Relaxed structures: ZrI2Cl

Superlattices of ZrI2Cl and HfI2Cl were built with (100) interfaces. Each has n planes of Zr and then n of Hf, and n was varied. Indices refer to the conventional cell of the ordered crystal (Ama2). Each stands free: its atoms and lattice relaxed, so the two kinds of layer share one in-plane lattice. The two pure crystals are given unstrained, in the same structure.

ZrI2Cl (Ama2), relaxed in rev-vdW-DF2 (VASP):
{"group": "Ama2", "cell": {"a": 6.311, "b": 7.205, "c": 12.213}, "sites": [["Cl", "4b", 0.25, 0.3679, 0.6483], ["I", "4b", 0.25, 0.3237, 0.3323], ["I", "4b", 0.25, 0.3383, 0.0102], ["Zr", "4a", 0, 0, 0.0008]]}

HfZrI4Cl2 (C2), 1 + 1 superlattice, relaxed in rev-vdW-DF2 (VASP):
{"group": "C2", "cell": {"a": 7.2, "b": 12.216, "c": 6.269, "beta": 90.24}, "sites": [["Cl", "4c", 0.1313, 0.1476, 0.7561], ["Hf", "2a", 0, 0.0017, 0], ["I", "4c", 0.1627, 0.5105, 0.7513], ["I", "4c", 0.1757, 0.8327, 0.7552], ["Zr", "2b", 0, 0.9998, 0.5]]}

HfZrI4Cl2 (Pm), 2 + 2 superlattice, relaxed in rev-vdW-DF2 (VASP):
{"group": "Pm", "cell": {"a": 7.084, "b": 12.534, "c": 7.087, "beta": 118.94}, "sites": [["Cl", "1a", 0.2889, 0, 0.9855], ["Cl", "1b", 0.2709, 0.5, 0.9831], ["Cl", "2c", 0.0154, 0.2557, 0.7206], ["Hf", "2c", 0.9974, 0.3741, 0.9997], ["I", "1a", 0.0224, 0, 0.3496], ["I", "1a", 0.6781, 0, 0.6423], ["I", "1b", 0.6679, 0.5, 0.6602], ["I", "1b", 0.9965, 0.5, 0.3375], ["I", "2c", 0.3467, 0.2538, 0.3269], ["I", "2c", 0.6576, 0.2481, 0.9925], ["Zr", "2c", 0.0038, 0.1232, 0.998]]}

HfI2Cl (Ama2), relaxed in rev-vdW-DF2 (VASP):
{"group": "Ama2", "cell": {"a": 6.206, "b": 7.194, "c": 12.209}, "sites": [["Cl", "4b", 0.25, 0.3685, 0.6471], ["Hf", "4a", 0, 0, 0.0007], ["I", "4b", 0.25, 0.3245, 0.333], ["I", "4b", 0.25, 0.3367, 0.0109]]}
